Relaxed structures: NbSi7C8

In NbSi7C8, one Si atom in 14 (site 3 of 3) was replaced by Al, Ge or In. All runs used one cell of 32 atoms, in which the atoms and the lattice relaxed.

NbSi7C8 (P-4m2), relaxed in r2SCAN (our DFT code):
{"group": "P-4m2", "cell": {"a": 6.25, "c": 4.443}, "sites": [["C", "4j", 0, 0.2659, 0.2283], ["C", "4k", 0.253, 0.5, 0.7451], ["Nb", "1d", 0, 0, 0.5], ["Si", "1c", 0.5, 0.5, 0.5], ["Si", "2g", 0, 0.5, 0.5015], ["Si", "4h", 0.2547, 0.2547, 0]]}

NbSi7C8 (P-4m2), relaxed in PBEsol (our DFT code):
{"group": "P-4m2", "cell": {"a": 6.24, "c": 4.441}, "sites": [["C", "4j", 0, 0.2655, 0.2292], ["C", "4k", 0.253, 0.5, 0.7455], ["Nb", "1d", 0, 0, 0.5], ["Si", "1c", 0.5, 0.5, 0.5], ["Si", "2g", 0, 0.5, 0.5031], ["Si", "4h", 0.2547, 0.2547, 0]]}

NbSi7C8 (P-4m2), relaxed in N12 (VASP):
{"group": "P-4m2", "cell": {"a": 6.173, "c": 4.39}, "sites": [["C", "4j", 0, 0.2666, 0.2284], ["C", "4k", 0.2533, 0.5, 0.7456], ["Nb", "1d", 0, 0, 0.5], ["Si", "1c", 0.5, 0.5, 0.5], ["Si", "2g", 0, 0.5, 0.5044], ["Si", "4h", 0.2546, 0.2546, 0]]}

NbSi7C8 (P-4m2), relaxed in r2SCAN+SOC (our DFT code):
{"group": "P-4m2", "cell": {"a": 6.25, "c": 4.443}, "sites": [["C", "4j", 0, 0.2659, 0.2283], ["C", "4k", 0.253, 0.5, 0.7451], ["Nb", "1d", 0, 0, 0.5], ["Si", "1c", 0.5, 0.5, 0.5], ["Si", "2g", 0, 0.5, 0.5015], ["Si", "4h", 0.2547, 0.2547, 0]]}

NbSi7C8 (P-4m2), relaxed in HSE06 (our DFT code):
{"group": "P-4m2", "cell": {"a": 6.24, "c": 4.424}, "sites": [["C", "4j", 0, 0.2652, 0.2296], ["C", "4k", 0.253, 0.5, 0.7459], ["Nb", "1d", 0, 0, 0.5], ["Si", "1c", 0.5, 0.5, 0.5], ["Si", "2g", 0, 0.5, 0.5031], ["Si", "4h", 0.2545, 0.2545, 0]]}

NbSi7C8 (P-4m2), relaxed in optB88-vdW (CP2K):
{"group": "P-4m2", "cell": {"a": 6.279, "c": 4.472}, "sites": [["C", "4j", 0, 0.2665, 0.227], ["C", "4k", 0.2534, 0.5, 0.7446], ["Nb", "1d", 0, 0, 0.5], ["Si", "1c", 0.5, 0.5, 0.5], ["Si", "2g", 0, 0.5, 0.5008], ["Si", "4h", 0.2548, 0.2548, 0]]}

Al substituting for Si (site 3 of 3) in NbSi7C8 (P-4m2), 1 in 14, relaxed in r2SCAN (our DFT code):
{"group": "I-42m", "cell": {"a": 8.877, "c": 8.889}, "sites": [["Al", "2a", 0, 0, 0], ["C", "8i", 0.1227, 0.1227, 0.3772], ["C", "8i", 0.1294, 0.1294, 0.8714], ["C", "16j", 0.131, 0.3667, 0.1335], ["Nb", "4c", 0, 0.5, 0], ["Si", "2b", 0, 0, 0.5], ["Si", "8i", 0.2499, 0.2499, 0.9967], ["Si", "16j", 0.0019, 0.2447, 0.7498]]}

Al substituting for Si (site 3 of 3) in NbSi7C8 (P-4m2), 1 in 14, relaxed in PBEsol (our DFT code):
{"group": "I-42m", "cell": {"a": 8.865, "c": 8.883}, "sites": [["Al", "2a", 0, 0, 0], ["C", "8i", 0.1228, 0.1228, 0.3771], ["C", "8i", 0.1295, 0.1295, 0.871], ["C", "16j", 0.1308, 0.3669, 0.1332], ["Nb", "4c", 0, 0.5, 0], ["Si", "2b", 0, 0, 0.5], ["Si", "8i", 0.25, 0.25, 0.9961], ["Si", "16j", 0.0016, 0.2449, 0.7496]]}

Al substituting for Si (site 3 of 3) in NbSi7C8 (P-4m2), 1 in 14, relaxed in N12 (VASP):
{"group": "I-42m", "cell": {"a": 8.77, "c": 8.787}, "sites": [["Al", "2a", 0, 0, 0], ["C", "8i", 0.1227, 0.1227, 0.3773], ["C", "8i", 0.1294, 0.1294, 0.8712], ["C", "16j", 0.1313, 0.3665, 0.1337], ["Nb", "4c", 0, 0.5, 0], ["Si", "2b", 0, 0, 0.5], ["Si", "8i", 0.2499, 0.2499, 0.9959], ["Si", "16j", 0.0015, 0.2448, 0.7497]]}

Al substituting for Si (site 3 of 3) in NbSi7C8 (P-4m2), 1 in 14, relaxed in r2SCAN+SOC (our DFT code):
{"group": "I-42m", "cell": {"a": 8.876, "c": 8.889}, "sites": [["Al", "2a", 0, 0, 0], ["C", "8i", 0.1228, 0.1228, 0.3772], ["C", "8i", 0.1294, 0.1294, 0.8714], ["C", "16j", 0.131, 0.3667, 0.1335], ["Nb", "4c", 0, 0.5, 0], ["Si", "2b", 0, 0, 0.5], ["Si", "8i", 0.2499, 0.2499, 0.9967], ["Si", "16j", 0.0019, 0.2447, 0.7498]]}

Al substituting for Si (site 3 of 3) in NbSi7C8 (P-4m2), 1 in 14, relaxed in HSE06 (our DFT code):
{"group": "I-42m", "cell": {"a": 8.86, "c": 8.863}, "sites": [["Al", "2a", 0, 0, 0], ["C", "8i", 0.1228, 0.1228, 0.377], ["C", "8i", 0.1295, 0.1295, 0.871], ["C", "16j", 0.1307, 0.3671, 0.1331], ["Nb", "4c", 0, 0.5, 0], ["Si", "2b", 0, 0, 0.5], ["Si", "8i", 0.2499, 0.2499, 0.9962], ["Si", "16j", 0.0018, 0.2448, 0.7497]]}

Ge substituting for Si (site 3 of 3) in NbSi7C8 (P-4m2), 1 in 14, relaxed in r2SCAN (our DFT code):
{"group": "I-42m", "cell": {"a": 8.869, "c": 8.906}, "sites": [["C", "8i", 0.1229, 0.1229, 0.3774], ["C", "8i", 0.1279, 0.1279, 0.8728], ["C", "16j", 0.1321, 0.3665, 0.135], ["Ge", "2a", 0, 0, 0], ["Nb", "4c", 0, 0.5, 0], ["Si", "2b", 0, 0, 0.5], ["Si", "8i", 0.249, 0.249, 0.4989], ["Si", "16j", 0.0004, 0.2464, 0.7487]]}

Ge substituting for Si (site 3 of 3) in NbSi7C8 (P-4m2), 1 in 14, relaxed in PBEsol (our DFT code):
{"group": "I-42m", "cell": {"a": 8.855, "c": 8.901}, "sites": [["C", "8i", 0.123, 0.123, 0.3773], ["C", "8i", 0.1279, 0.1279, 0.8727], ["C", "16j", 0.1318, 0.3667, 0.1346], ["Ge", "2a", 0, 0, 0], ["Nb", "4c", 0, 0.5, 0], ["Si", "2b", 0, 0, 0.5], ["Si", "8i", 0.249, 0.249, 0.4981], ["Si", "16j", 0.0004, 0.2465, 0.7486]]}

Ge substituting for Si (site 3 of 3) in NbSi7C8 (P-4m2), 1 in 14, relaxed in N12 (VASP):
{"group": "I-42m", "cell": {"a": 8.764, "c": 8.801}, "sites": [["C", "8i", 0.1227, 0.1227, 0.3772], ["C", "8i", 0.128, 0.128, 0.8723], ["C", "16j", 0.1322, 0.366, 0.1348], ["Ge", "2a", 0, 0, 0], ["Nb", "4c", 0, 0.5, 0], ["Si", "2b", 0, 0, 0.5], ["Si", "8i", 0.2489, 0.2489, 0.4973], ["Si", "16j", 0.0005, 0.2467, 0.7484]]}

Ge substituting for Si (site 3 of 3) in NbSi7C8 (P-4m2), 1 in 14, relaxed in r2SCAN+SOC (our DFT code):
{"group": "I-42m", "cell": {"a": 8.868, "c": 8.906}, "sites": [["C", "8i", 0.1229, 0.1229, 0.3774], ["C", "8i", 0.1278, 0.1278, 0.8728], ["C", "16j", 0.1321, 0.3665, 0.135], ["Ge", "2a", 0, 0, 0], ["Nb", "4c", 0, 0.5, 0], ["Si", "2b", 0, 0, 0.5], ["Si", "8i", 0.249, 0.249, 0.4989], ["Si", "16j", 0.0004, 0.2464, 0.7487]]}

Ge substituting for Si (site 3 of 3) in NbSi7C8 (P-4m2), 1 in 14, relaxed in HSE06 (our DFT code):
{"group": "I-42m", "cell": {"a": 8.856, "c": 8.868}, "sites": [["C", "8i", 0.1229, 0.1229, 0.377], ["C", "8i", 0.1278, 0.1278, 0.8724], ["C", "16j", 0.1317, 0.3669, 0.1344], ["Ge", "2a", 0, 0, 0], ["Nb", "4c", 0, 0.5, 0], ["Si", "2b", 0, 0, 0.5], ["Si", "8i", 0.249, 0.249, 0.4981], ["Si", "16j", 0.0004, 0.2467, 0.7486]]}

In substituting for Si (site 3 of 3) in NbSi7C8 (P-4m2), 1 in 14, relaxed in r2SCAN (our DFT code):
{"group": "I-42m", "cell": {"a": 8.945, "c": 8.941}, "sites": [["C", "8i", 0.1215, 0.1215, 0.3774], ["C", "8i", 0.1386, 0.1386, 0.8615], ["C", "16j", 0.1289, 0.3655, 0.1316], ["In", "2a", 0, 0, 0], ["Nb", "4c", 0, 0.5, 0], ["Si", "2b", 0, 0, 0.5], ["Si", "8i", 0.2483, 0.2483, 0.4958], ["Si", "16j", 0.0028, 0.247, 0.7471]]}

In substituting for Si (site 3 of 3) in NbSi7C8 (P-4m2), 1 in 14, relaxed in PBEsol (our DFT code):
{"group": "I-42m", "cell": {"a": 8.93, "c": 8.93}, "sites": [["C", "8i", 0.1216, 0.1216, 0.3774], ["C", "8i", 0.1384, 0.1384, 0.8613], ["C", "16j", 0.1288, 0.3656, 0.1313], ["In", "2a", 0, 0, 0], ["Nb", "4c", 0, 0.5, 0], ["Si", "2b", 0, 0, 0.5], ["Si", "8i", 0.2482, 0.2482, 0.4954], ["Si", "16j", 0.0023, 0.2473, 0.7468]]}

In substituting for Si (site 3 of 3) in NbSi7C8 (P-4m2), 1 in 14, relaxed in N12 (VASP):
{"group": "I-42m", "cell": {"a": 8.839, "c": 8.838}, "sites": [["C", "8i", 0.1215, 0.1215, 0.3775], ["C", "8i", 0.1388, 0.1388, 0.8608], ["C", "16j", 0.1291, 0.3651, 0.1316], ["In", "2a", 0, 0, 0], ["Nb", "4c", 0, 0.5, 0], ["Si", "2b", 0, 0, 0.5], ["Si", "8i", 0.2481, 0.2481, 0.4951], ["Si", "16j", 0.0024, 0.2473, 0.7466]]}

In substituting for Si (site 3 of 3) in NbSi7C8 (P-4m2), 1 in 14, relaxed in r2SCAN+SOC (our DFT code):
{"group": "I-42m", "cell": {"a": 8.945, "c": 8.941}, "sites": [["C", "8i", 0.1215, 0.1215, 0.3774], ["C", "8i", 0.1386, 0.1386, 0.8615], ["C", "16j", 0.129, 0.3655, 0.1316], ["In", "2a", 0, 0, 0], ["Nb", "4c", 0, 0.5, 0], ["Si", "2b", 0, 0, 0.5], ["Si", "8i", 0.2483, 0.2483, 0.4958], ["Si", "16j", 0.0028, 0.247, 0.7471]]}

In substituting for Si (site 3 of 3) in NbSi7C8 (P-4m2), 1 in 14, relaxed in HSE06 (our DFT code):
{"group": "I-42m", "cell": {"a": 8.926, "c": 8.916}, "sites": [["C", "8i", 0.1216, 0.1216, 0.3772], ["C", "8i", 0.1385, 0.1385, 0.8614], ["C", "16j", 0.1286, 0.3659, 0.1312], ["In", "2a", 0, 0, 0], ["Nb", "4c", 0, 0.5, 0], ["Si", "2b", 0, 0, 0.5], ["Si", "8i", 0.2482, 0.2482, 0.4954], ["Si", "16j", 0.0027, 0.2471, 0.747]]}

In substituting for Si (site 3 of 3) in NbSi7C8 (P-4m2), 1 in 14, relaxed in optB88-vdW (CP2K):
{"group": "I-42m", "cell": {"a": 8.992, "c": 8.997}, "sites": [["C", "8i", 0.1213, 0.1213, 0.3778], ["C", "8i", 0.1392, 0.1392, 0.8609], ["C", "16j", 0.129, 0.3651, 0.1318], ["In", "2a", 0, 0, 0], ["Nb", "4c", 0, 0.5, 0], ["Si", "2b", 0, 0, 0.5], ["Si", "8i", 0.2482, 0.2482, 0.4958], ["Si", "16j", 0.0028, 0.247, 0.747]]}
